Relaxed structures: Ag4In

The amount of Li in Ag4In was varied, by putting it in place of one Ag atom in cells of 40, 20 and 5 atoms. In each cell the atoms and the lattice relaxed.

Ag4In (I4/m), relaxed in vdW-DF2 (VASP):
{"group": "I4/m", "cell": {"a": 7.024, "c": 4.334}, "sites": [["Ag", "8h", 0.1006, 0.6936, 0.5], ["In", "2a", 0, 0, 0]]}

Ag4In (I4/m), relaxed in TPSS (VASP):
{"group": "I4/m", "cell": {"a": 6.588, "c": 4.143}, "sites": [["Ag", "8h", 0.1007, 0.697, 0.5], ["In", "2a", 0, 0, 0]]}

Ag4In (I4/m), relaxed in HSE06 (our DFT code):
{"group": "I4/m", "cell": {"a": 6.638, "c": 4.199}, "sites": [["Ag", "8h", 0.1013, 0.6974, 0.5], ["In", "2a", 0, 0, 0]]}

Li substituting for Ag in Ag4In (I4/m), 3.12% Li, relaxed in r2SCAN (our DFT code):
40
Lattice="6.5116 -6.5408 0 -6.5357 -6.565 0 0.0121 6.5529 -8.4524" pbc="T T T"
Ag 0.669 -4.575 -6.373
Ag -0.662 -1.988 -6.351
Ag -4.546 -0.661 -6.363
Ag -1.995 -5.901 -6.333
In -3.268 -3.285 -6.337
In 3.253 -3.266 -6.346
Ag 5.861 -1.976 -6.337
Ag 1.964 -0.651 -6.337
Ag -1.987 0.668 -6.35
Ag 0.663 1.991 -6.335
In -0.012 -6.551 -4.232
Ag -3.933 -5.271 -4.206
Ag 2.59 -5.259 -4.246
Ag -1.291 -3.942 -4.236
Ag 5.233 -3.93 -4.216
Ag -5.245 -2.623 -4.223
Ag 1.278 -2.611 -4.23
Ag -2.609 -1.301 -4.23
Ag 3.914 -1.289 -4.222
In 0 0.002 -4.22
Ag -0.674 -8.541 -2.102
Ag 1.952 -7.204 -2.116
Ag -1.999 -5.885 -2.103
Ag 4.529 -5.889 -2.12
Ag -5.855 -4.588 -2.08
Ag 0.651 -4.562 -2.118
In -3.271 -3.278 -2.107
In 3.255 -3.273 -2.115
Ag -0.663 -1.988 -2.116
Ag 1.978 -0.649 -2.09
Ag -1.3 -10.504 0
Ag 1.287 -9.177 0
Ag -2.623 -7.834 0
Ag 3.912 -7.832 0
In -6.527 -6.566 0
In -0.025 -6.54 0
Li -3.893 -5.297 0
Ag 2.59 -5.257 0
Ag -1.312 -3.941 0
Ag 1.285 -2.61 0

Li substituting for Ag in Ag4In (I4/m), 3.12% Li, relaxed in PBEsol (our DFT code):
40
Lattice="6.4315 -6.4586 0 -6.4561 -6.4832 0 0.0123 6.4709 -8.3714" pbc="T T T"
Ag -1.969 -5.829 -6.271
Ag 0.658 -4.517 -6.309
In -3.229 -3.245 -6.278
In 3.214 -3.223 -6.282
Ag -0.652 -1.963 -6.29
Ag 5.791 -1.951 -6.276
Ag -4.492 -0.652 -6.302
Ag 1.94 -0.641 -6.275
Ag -1.961 0.658 -6.289
Ag 0.652 1.967 -6.274
In -0.012 -6.469 -4.192
Ag -3.883 -5.204 -4.167
Ag 2.56 -5.192 -4.205
Ag -1.276 -3.89 -4.194
Ag 5.168 -3.878 -4.177
Ag -5.181 -2.593 -4.182
Ag 1.263 -2.581 -4.19
Ag -2.579 -1.282 -4.193
Ag 3.865 -1.27 -4.178
In 0.001 0.002 -4.18
Ag -0.664 -8.434 -2.081
Ag 1.928 -7.112 -2.096
Ag -1.974 -5.813 -2.082
Ag 4.474 -5.816 -2.1
Ag -5.785 -4.529 -2.063
Ag 0.64 -4.504 -2.097
In -3.23 -3.235 -2.089
In 3.215 -3.233 -2.094
Ag -0.653 -1.964 -2.096
Ag 1.952 -0.64 -2.069
Ag -1.283 -10.372 0
Ag 1.272 -9.065 0
Ag -2.59 -7.737 0
Ag 3.858 -7.736 0
In -6.452 -6.485 0
In -0.023 -6.459 0
Li -3.844 -5.239 0
Ag 2.561 -5.191 0
Ag -1.298 -3.889 0
Ag 1.269 -2.578 0

Li substituting for Ag in Ag4In (I4/m), 3.12% Li, relaxed in vdW-DF2 (VASP):
40
Lattice="6.9249 -6.9436 0 -6.9477 -6.9664 0 0.0114 6.955 -8.8205" pbc="T T T"
Ag 0.722 -4.846 -6.662
Ag -4.815 -0.668 -6.664
Ag -2.143 -6.268 -6.603
In -3.473 -3.479 -6.615
In 3.456 -3.467 -6.63
Ag -0.688 -2.133 -6.625
Ag 6.237 -2.121 -6.613
Ag 2.107 -0.683 -6.61
Ag -2.149 0.71 -6.645
Ag 0.7 2.128 -6.611
In -0.017 -6.956 -4.415
Ag -4.171 -5.614 -4.387
Ag 2.765 -5.603 -4.433
Ag -1.347 -4.178 -4.422
Ag 5.589 -4.166 -4.398
Ag -5.592 -2.793 -4.413
Ag 1.344 -2.781 -4.408
Ag -2.789 -1.373 -4.413
Ag 4.148 -1.361 -4.408
In -0.005 -0.001 -4.406
Ag -0.7 -9.088 -2.196
Ag 2.095 -7.638 -2.21
Ag 4.794 -6.256 -2.217
Ag -2.161 -6.245 -2.176
Ag -6.214 -4.858 -2.158
Ag 0.688 -4.827 -2.21
In -3.48 -3.479 -2.19
In 3.463 -3.468 -2.205
Ag -0.699 -2.133 -2.207
Ag 2.121 -0.657 -2.157
Ag -1.359 -11.132 0
Ag 1.361 -9.758 0
Ag -2.802 -8.273 0
Ag 4.168 -8.284 0
In -6.944 -6.963 0
In -0.016 -6.948 0
Li -4.14 -5.657 0
Ag 2.769 -5.596 0
Ag -1.386 -4.188 0
Ag 1.34 -2.783 0

Li substituting for Ag in Ag4In (I4/m), 3.12% Li, relaxed in HSE06 (our DFT code):
40
Lattice="6.5829 -6.6196 0 -6.6137 -6.6504 0 0.0154 6.635 -8.4247" pbc="T T T"
Ag 0.685 -4.635 -6.355
Ag -2.02 -5.972 -6.311
In -3.308 -3.328 -6.317
In 3.289 -3.3 -6.318
Ag -0.673 -2.015 -6.332
Ag 5.921 -1.999 -6.315
Ag -4.6 -0.677 -6.343
Ag 1.985 -0.662 -6.316
Ag -2.011 0.683 -6.329
Ag 0.675 2.017 -6.315
In -0.014 -6.631 -4.217
Ag -3.986 -5.338 -4.192
Ag 2.613 -5.323 -4.233
Ag -1.307 -3.996 -4.225
Ag 5.291 -3.981 -4.2
Ag -5.307 -2.654 -4.209
Ag 1.291 -2.639 -4.216
Ag -2.634 -1.315 -4.221
Ag 3.964 -1.299 -4.204
In 0.001 0.004 -4.207
Ag -0.689 -8.65 -2.093
Ag 1.97 -7.297 -2.109
Ag -2.026 -5.952 -2.096
Ag 4.578 -5.956 -2.113
Ag -5.914 -4.65 -2.069
Ag 0.66 -4.618 -2.109
In -3.309 -3.316 -2.107
In 3.29 -3.313 -2.108
Ag -0.677 -2.015 -2.11
Ag 1.998 -0.662 -2.082
Ag -1.317 -10.644 0
Ag 1.301 -9.287 0
Ag -2.649 -7.937 0
Ag 3.954 -7.931 0
In -0.03 -6.622 0
Li -3.944 -5.372 0
Ag 2.613 -5.322 0
Ag -1.332 -3.994 0
Ag 1.299 -2.636 0
In 0 -0.005 0

Li substituting for Ag in Ag4In (I4/m), 6.25% Li, relaxed in r2SCAN (our DFT code):
20
Lattice="-0.0176 -6.5846 4.1713 -6.5584 -0.0176 4.1713 -6.5584 -0.0176 -4.1713" pbc="T T T"
Ag -7.228 -2.016 -2.079
Ag -4.582 -0.664 -2.094
Ag -7.85 -3.991 0
Ag -5.252 -2.654 0
Ag -9.189 -1.322 0
Ag -2.611 -1.298 0
Ag -8.582 -5.937 2.097
Ag -5.886 -4.611 2.066
In -9.85 -3.316 2.082
In -3.292 -3.299 2.089
Ag -7.228 -2.016 2.079
Ag -4.582 -0.664 2.094
In -13.123 -6.615 4.171
In -6.592 -6.588 4.171
Li -10.483 -5.347 4.171
Ag -3.963 -5.299 4.171
Ag -7.883 -3.982 4.171
Ag -5.277 -2.634 4.171
Ag -8.582 -5.937 6.246
Ag -5.886 -4.611 6.276

Li substituting for Ag in Ag4In (I4/m), 6.25% Li, relaxed in PBEsol (our DFT code):
20
Lattice="-0.023 -6.5271 4.1115 -6.4876 -0.023 4.1115 -6.4876 -0.023 -4.1115" pbc="T T T"
Ag -4.532 -0.66 -2.064
Ag -7.15 -2.006 -2.048
Ag -7.767 -3.963 0
Ag -5.198 -2.638 0
Ag -9.089 -1.313 0
Ag -2.588 -1.288 0
Ag -5.829 -4.573 2.04
Ag -7.15 -2.006 2.048
Ag -8.494 -5.893 2.067
In -9.745 -3.294 2.05
In -3.258 -3.271 2.061
Ag -4.532 -0.66 2.064
In -12.99 -6.572 4.112
In -6.524 -6.536 4.112
Li -10.375 -5.319 4.112
Ag -3.923 -5.256 4.112
Ag -7.802 -3.95 4.112
Ag -5.223 -2.616 4.112
Ag -8.494 -5.893 6.156
Ag -5.829 -4.573 6.184

Li substituting for Ag in Ag4In (I4/m), 6.25% Li, relaxed in vdW-DF2 (VASP):
20
Lattice="-0.0186 -6.9599 4.3809 -6.9449 -0.0186 4.3809 -6.9449 -0.0186 -4.3809" pbc="T T T"
Ag -7.643 -2.153 -2.192
Ag -4.837 -0.671 -2.218
In -6.957 -6.965 0
Ag -8.296 -4.202 0
Ag -5.565 -2.817 0
Ag -9.759 -1.395 0
Ag -2.756 -1.33 0
In -6.962 -0.019 0
Ag -9.127 -6.277 2.229
Ag -6.222 -4.864 2.157
In -10.429 -3.501 2.208
In -3.485 -3.483 2.173
Ag -7.643 -2.153 2.192
Ag -4.837 -0.671 2.218
Li -11.097 -5.701 4.381
Ag -4.189 -5.607 4.381
Ag -8.327 -4.223 4.381
Ag -5.606 -2.8 4.381
Ag -9.127 -6.277 6.533
Ag -6.222 -4.864 6.605

Li substituting for Ag in Ag4In (I4/m), 6.25% Li, relaxed in HSE06 (our DFT code):
20
Lattice="-0.0175 -6.6235 4.2042 -6.5997 -0.0175 4.2042 -6.5997 -0.0175 -4.2042" pbc="T T T"
Ag -7.275 -2.026 -2.094
Ag -4.615 -0.672 -2.11
Ag -7.899 -4.017 0
Ag -5.277 -2.674 0
Ag -9.242 -1.326 0
Ag -2.629 -1.312 0
Ag -8.632 -5.968 2.111
Ag -5.919 -4.642 2.081
In -9.912 -3.332 2.09
In -3.312 -3.314 2.115
Ag -7.275 -2.026 2.094
Ag -4.615 -0.672 2.11
In -13.211 -6.657 4.204
In -6.631 -6.625 4.204
Li -10.55 -5.376 4.204
Ag -3.99 -5.328 4.204
Ag -7.941 -4.007 4.204
Ag -5.309 -2.645 4.204
Ag -8.632 -5.968 6.297
Ag -5.919 -4.642 6.327

Li substituting for Ag in Ag4In (I4/m), 25% Li, relaxed in r2SCAN (our DFT code):
5
Lattice="0 0 4.0737 3.1991 -3.2871 2.0369 3.2839 3.3726 -2.0369" pbc="T T T"
Li 2.623 1.309 0
In 3.187 -3.269 2.037
Ag 1.945 -0.625 2.037
Ag 4.485 0.736 2.037
Ag 3.926 -1.268 4.074

Li substituting for Ag in Ag4In (I4/m), 25% Li, relaxed in PBEsol (our DFT code):
5
Lattice="0 0 4.037 3.1592 -3.2502 2.0185 3.2458 3.3375 -2.0185" pbc="T T T"
Li 2.596 1.291 0
In 3.148 -3.23 2.019
Ag 1.919 -0.617 2.019
Ag 4.434 0.73 2.019
Ag 3.872 -1.249 4.037

Li substituting for Ag in Ag4In (I4/m), 25% Li, relaxed in vdW-DF2 (VASP):
5
Lattice="0 0 4.2529 3.4175 -3.4442 2.1264 3.5028 3.5286 -2.1264" pbc="T T T"
Li 2.804 1.313 0
In 3.396 -3.417 2.126
Ag 2.095 -0.623 2.126
Ag 4.734 0.772 2.126
Ag 4.229 -1.32 4.253

Li substituting for Ag in Ag4In (I4/m), 25% Li, relaxed in TPSS (VASP):
5
Lattice="0 0 4.0642 3.2031 -3.2866 2.0321 3.2815 3.3657 -2.0321" pbc="T T T"
Li 2.625 1.303 0
In 3.193 -3.268 2.032
Ag 1.945 -0.627 2.032
Ag 4.49 0.731 2.032
Ag 3.919 -1.267 4.064

Li substituting for Ag in Ag4In (I4/m), 25% Li, relaxed in HSE06 (our DFT code):
5
Lattice="0 0 4.1195 3.2227 -3.2924 2.0598 3.3114 3.3812 -2.0598" pbc="T T T"
Li 2.648 1.312 0
In 3.209 -3.266 2.06
Ag 1.95 -0.631 2.06
Ag 4.522 0.738 2.06
Ag 3.961 -1.268 4.12
